Relaxed structures: ScAl3O6

One point defect at a time was put into ScAl3O6: O vacancy (site 2 of 2); Sc-on-Al antisite (site 1 of 3); Al vacancy (site 2 of 3). The perfect cell has 40 atoms. Its lattice was held, and the atoms relaxed.

A neutral O vacancy (site 2 of 2) in ScAl3O6 (R3), 40-atom cell, relaxed in PBE:
39
Lattice="2.8613 4.956 -4.4536 2.8613 -4.956 -4.4536 -5.7227 0 -4.4536" pbc="T T T"
Al -0.028 -0.009 -11.42
O -0.151 -1.45 -10.01
O 1.334 0.578 -10.002
O -1.176 0.847 -10.012
Al -1.433 -2.477 -9.113
Al 2.868 -0.007 -9.081
Al -1.429 2.474 -9.117
Al 0.005 -0.006 -8.673
O 4.217 -0.758 -7.853
O -2.767 1.648 -7.876
O -1.475 4.032 -7.859
O -2.764 -3.291 -7.847
O -0.057 -3.228 -7.849
O -1.458 -0.924 -7.849
O 1.527 -0.798 -7.83
O 2.82 1.555 -7.837
O -0.061 1.724 -7.849
Al 1.434 -2.467 -6.955
Al -2.853 -0.009 -6.963
Al 1.422 2.512 -6.998
Sc -1.424 -2.492 -6.279
Sc -1.435 2.479 -6.288
Sc 2.791 0.057 -6.211
O 2.76 -1.873 -5.554
O 0.266 -1.622 -5.558
O -3.012 -1.448 -5.556
O -1.531 0.592 -5.568
O -4.035 0.854 -5.561
O 2.741 3.022 -5.572
O 0.259 3.309 -5.559
O 1.282 -3.927 -5.545
Al 0.067 0.061 -4.72
Al 1.435 -2.479 -4.218
Al -2.854 0.003 -4.222
Al 1.421 2.474 -4.221
O -1.331 -0.797 -3.402
O 1.382 -0.757 -3.392
O -0.032 1.567 -3.389
Sc 0 -0.004 -1.848

A neutral Sc-on-Al antisite (site 1 of 3) in ScAl3O6 (R3), 40-atom cell, relaxed in PBE:
{"group": "R3", "cell": {"a": 9.912, "c": 13.361}, "sites": [["Al", "3a", 0, 0, 0.6487], ["Al", "3a", 0, 0, 0.8539], ["Al", "9b", 0.0003, 0.5004, 0.3488], ["Al", "9b", 0.0004, 0.5013, 0.8551], ["Al", "9b", 0.0055, 0.5023, 0.649], ["O", "9b", 0.0028, 0.6596, 0.2556], ["O", "9b", 0.008, 0.1776, 0.587], ["O", "9b", 0.0097, 0.818, 0.0814], ["O", "9b", 0.0126, 0.3173, 0.08], ["O", "9b", 0.0198, 0.8649, 0.7495], ["O", "9b", 0.165, 0.0004, 0.2502], ["O", "9b", 0.1726, 0.6983, 0.0878], ["O", "9b", 0.173, 0.0128, 0.9203], ["Sc", "3a", 0, 0, 0.1359], ["Sc", "3a", 0, 0, 0.3524], ["Sc", "9b", 0.1675, 0.3381, 0.4718]]}

A neutral Al vacancy (site 2 of 3) in ScAl3O6 (R3), 40-atom cell, spin-polarized, relaxed in PBE:
{"group": "R3", "cell": {"a": 9.912, "c": 13.361}, "sites": [["Al", "3a", 0, 0, 0.3542], ["Al", "3a", 0, 0, 0.6556], ["Al", "9b", 0.1664, 0.341, 0.6828], ["Al", "9b", 0.1674, 0.8316, 0.187], ["Al", "9b", 0.1689, 0.8279, 0.984], ["O", "9b", 0.0034, 0.1734, 0.584], ["O", "9b", 0.0076, 0.1595, 0.2561], ["O", "9b", 0.008, 0.6736, 0.5844], ["O", "9b", 0.0133, 0.8196, 0.0807], ["O", "9b", 0.0142, 0.3627, 0.7534], ["O", "9b", 0.0263, 0.8611, 0.7383], ["O", "9b", 0.1463, 0.4711, 0.5913], ["O", "9b", 0.1774, 0.6898, 0.0833], ["Sc", "3a", 0, 0, 0.1413], ["Sc", "9b", 0.177, 0.8208, 0.4727]]}
